Relaxed structures: Ti3CoAl4

One point defect at a time was put into Ti3CoAl4: Ti vacancy (site 2 of 3); Co-on-Ti antisite (site 2 of 3). The perfect cell has 32 atoms. Its lattice was held, and the atoms relaxed.

Ti3CoAl4 (P3m1), relaxed in PBEsol (VASP):
{"group": "P3m1", "cell": {"a": 2.857, "c": 17.266}, "sites": [["Al", "1a", 0, 0, 0.4192], ["Al", "1a", 0, 0, 0.6811], ["Al", "1c", "2/3", "1/3", 0.0741], ["Al", "1c", "2/3", "1/3", 0.812], ["Co", "1c", "2/3", "1/3", 0.3105], ["Ti", "1a", 0, 0, 0.2094], ["Ti", "1a", 0, 0, 0.9422], ["Ti", "1c", "2/3", "1/3", 0.5515]]}

A neutral Ti vacancy (site 2 of 3) in Ti3CoAl4 (P3m1), 32-atom cell, relaxed in PBEsol (VASP):
{"group": "P3", "cell": {"a": 5.714, "c": 17.266}, "sites": [["Al", "1a", 0, 0, 0.0749], ["Al", "1a", 0, 0, 0.8095], ["Al", "1c", "2/3", "1/3", 0.4197], ["Al", "1c", "2/3", "1/3", 0.6797], ["Al", "3d", 0.0004, 0.4975, 0.0749], ["Al", "3d", 0.0027, 0.5028, 0.8113], ["Al", "3d", 0.1253, 0.7988, 0.6757], ["Al", "3d", 0.1313, 0.8014, 0.4201], ["Co", "1a", 0, 0, 0.3122], ["Co", "3d", 0.4791, 0.0005, 0.3126], ["Ti", "1c", "2/3", "1/3", 0.2088], ["Ti", "1c", "2/3", "1/3", 0.9434], ["Ti", "3d", 0.1563, 0.8235, 0.2106], ["Ti", "3d", 0.1645, 0.3322, 0.9419], ["Ti", "3d", 0.4221, 0.0127, 0.5501]]}

A neutral Co-on-Ti antisite (site 2 of 3) in Ti3CoAl4 (P3m1), 32-atom cell, spin-polarized, relaxed in PBEsol (VASP):
{"group": "P3m1", "cell": {"a": 5.714, "c": 17.266}, "sites": [["Al", "1a", 0, 0, 0.075], ["Al", "1a", 0, 0, 0.8085], ["Al", "1c", "2/3", "1/3", 0.4191], ["Al", "1c", "2/3", "1/3", 0.6814], ["Al", "3d", 0.0056, 0.5028, 0.8102], ["Al", "3d", 0.1613, 0.3227, 0.6734], ["Al", "3d", 0.1627, 0.3255, 0.4242], ["Al", "3d", 0.5003, 0.0005, 0.0752], ["Co", "1a", 0, 0, 0.313], ["Co", "1a", 0, 0, 0.5461], ["Co", "3d", 0.0056, 0.5028, 0.3141], ["Ti", "1c", "2/3", "1/3", 0.2122], ["Ti", "1c", "2/3", "1/3", 0.9423], ["Ti", "3d", 0.1657, 0.3314, 0.9417], ["Ti", "3d", 0.1668, 0.3336, 0.2113], ["Ti", "3d", 0.5037, 0.0075, 0.5508]]}
